Relaxed structures: Ni6GeSi

Biaxial strain was applied to Ni6GeSi in the (001) plane. Positive strain is tensile. The atoms and the rest of the lattice relaxed, so that the only stress is the imposed one.

Ni6GeSi (P4/mmm), -2% biaxial strain in the (001) plane, relaxed in PBEsol (VASP):
{"group": "P4/mmm", "cell": {"a": 3.424, "c": 7.135}, "sites": [["Ge", "1a", 0, 0, 0], ["Ni", "1c", 0.5, 0.5, 0], ["Ni", "1d", 0.5, 0.5, 0.5], ["Ni", "4i", 0, 0.5, 0.2562], ["Si", "1b", 0, 0, 0.5]]}

Ni6GeSi (P4/mmm), -1% biaxial strain in the (001) plane, relaxed in PBEsol (VASP):
{"group": "P4/mmm", "cell": {"a": 3.459, "c": 7.063}, "sites": [["Ge", "1a", 0, 0, 0], ["Ni", "1c", 0.5, 0.5, 0], ["Ni", "1d", 0.5, 0.5, 0.5], ["Ni", "4i", 0, 0.5, 0.2563], ["Si", "1b", 0, 0, 0.5]]}

Ni6GeSi (P4/mmm), +1% biaxial strain in the (001) plane, relaxed in PBEsol (VASP):
{"group": "P4/mmm", "cell": {"a": 3.529, "c": 6.915}, "sites": [["Ge", "1a", 0, 0, 0], ["Ni", "1c", 0.5, 0.5, 0], ["Ni", "1d", 0.5, 0.5, 0.5], ["Ni", "4i", 0, 0.5, 0.2565], ["Si", "1b", 0, 0, 0.5]]}

Ni6GeSi (P4/mmm), +2% biaxial strain in the (001) plane, relaxed in PBEsol (VASP):
{"group": "P4/mmm", "cell": {"a": 3.564, "c": 6.839}, "sites": [["Ge", "1a", 0, 0, 0], ["Ni", "1c", 0.5, 0.5, 0], ["Ni", "1d", 0.5, 0.5, 0.5], ["Ni", "4i", 0, 0.5, 0.2567], ["Si", "1b", 0, 0, 0.5]]}

Ni6GeSi (P4/mmm), +2% biaxial strain in the (001) plane, other dimensions held, relaxed in PBEsol (VASP):
{"group": "P4/mmm", "cell": {"a": 3.564, "c": 6.989}, "sites": [["Ge", "1a", 0, 0, 0], ["Ni", "1c", 0.5, 0.5, 0], ["Ni", "1d", 0.5, 0.5, 0.5], ["Ni", "4i", 0, 0.5, 0.2569], ["Si", "1b", 0, 0, 0.5]]}
